Relaxed structures: ZnCr2S4

In ZnCr2S4, the spins of the Cr atoms were started parallel, alternating in sign from one plane of Cr to the next, or absent. The atoms, the lattice and the sizes of the moments relaxed in each state.

ZnCr2S4 (Fd-3m), spins ferromagnetic, relaxed in PBE (VASP):
{"group": "Fd-3m", "origin": 2, "cell": {"a": 10.034}, "sites": [["Cr", "16d", 0, 0, 0.5], ["S", "32e", 0.0105, 0.0105, 0.7395], ["Zn", "8a", 0.125, 0.125, 0.125]]}

ZnCr2S4 (started in Fd-3m), spins alternating (001) planes, relaxed in PBE (VASP):
{"group": "I4_1/amd", "origin": 2, "cell": {"a": 7.086, "c": 9.982}, "sites": [["Cr", "8d", 0, 0, 0.5], ["S", "16h", 0, 0.0208, 0.2591], ["Zn", "4a", 0, 0.25, 0.875]]}

ZnCr2S4 (Fd-3m), no spin, relaxed in PBE (VASP):
{"group": "Fd-3m", "origin": 2, "cell": {"a": 9.778}, "sites": [["Cr", "16d", 0, 0, 0.5], ["S", "32e", 0.0096, 0.0096, 0.7404], ["Zn", "8a", 0.125, 0.125, 0.125]]}
